Relaxed structures: PdAu3

Films of PdAu3 with (100) faces were cut to different thicknesses. Each has the bulk's composition, and bare surfaces. Indices refer to the conventional cell of the ordered crystal (C2/m). On the cubic axes of the simpler crystal in which Pd and Au aren't told apart, (100) is of the type {111}. The in-plane lattice was held at the bulk's, and all atoms relaxed.

PdAu3 (C2/m), relaxed in PBE (VASP):
{"group": "C2/m", "cell": {"a": 9.565, "b": 2.966, "c": 9.907, "beta": 101.09}, "sites": [["Au", "4i", 0.1238, 0.5, 0.4336], ["Au", "4i", 0.1243, 0.5, 0.9393], ["Au", "4i", 0.1286, 0, 0.6909], ["Pd", "4i", 0.1233, 0, 0.1859]]}

The (100) surface of PdAu3 (C2/m), 4.7 Å film, relaxed in PBE (VASP):
8
Lattice="2.9656 0 0 0 9.9072 0 0 0 15.414" pbc="T T F"
Au 0 4.926 6.432
Au 1.483 2.447 6.461
Au 0 9.812 6.45
Pd 1.483 7.36 6.689
Pd 1.483 0.708 8.725
Au 0 3.143 8.982
Au 1.483 5.622 8.953
Au 0 8.164 8.963

The (100) surface of PdAu3 (C2/m), 9.4 Å film, relaxed in PBE (VASP):
16
Lattice="2.9656 0 0 0 9.9072 0 0 0 20.1072" pbc="T T F"
Au 1.483 2.409 6.489
Au 0 4.924 6.497
Au 0 9.825 6.51
Pd 1.483 7.368 6.611
Pd 1.483 0.703 8.852
Au 0 3.156 8.877
Au 1.483 5.688 8.915
Au 0 8.164 8.885
Au 0 1.461 11.192
Au 1.483 3.993 11.23
Au 1.483 8.893 11.222
Pd 0 6.446 11.255
Pd 0 9.688 13.496
Au 1.483 2.226 13.61
Au 0 4.741 13.619
Au 1.483 7.232 13.597

The (100) surface of PdAu3 (C2/m), 14.1 Å film, relaxed in PBE (VASP):
24
Lattice="2.9656 0 0 0 9.9072 0 0 0 24.8004" pbc="T T F"
Au 1.483 2.401 6.464
Au 0 4.915 6.484
Au 0 9.819 6.51
Pd 1.483 7.363 6.614
Pd 1.483 0.693 8.853
Au 0 3.144 8.867
Au 1.483 5.672 8.907
Au 0 8.155 8.893
Au 0 1.461 11.189
Au 1.483 3.998 11.235
Pd 0 6.452 11.245
Au 1.483 8.904 11.238
Au 1.483 2.232 13.566
Au 0 4.769 13.611
Au 1.483 7.233 13.562
Pd 0 9.686 13.556
Au 1.483 0.558 15.893
Au 0 3.086 15.933
Pd 1.483 5.537 15.947
Au 0 7.982 15.907
Pd 1.483 8.774 18.186
Au 0 1.315 18.317
Au 1.483 3.83 18.336
Au 0 6.318 18.291
